Relaxed structures: SiO2

In SiO2, every Si atom was replaced by C, Ge or Sn. Each began in the structure of SiO2, and the atoms and the lattice relaxed within its symmetry.

CO2 (C2221), unstable to distortion according to a learned potential, relaxed in PBE (VASP):
{"group": "C222_1", "cell": {"a": 3.941, "b": 7.23, "c": 6.859}, "sites": [["C", "8c", 0.1102, 0.3386, 0.4363], ["O", "4a", 0.2211, 0, 0], ["O", "4b", 0, 0.3805, 0.25], ["O", "8c", 0.151, 0.3036, 0.9273]]}
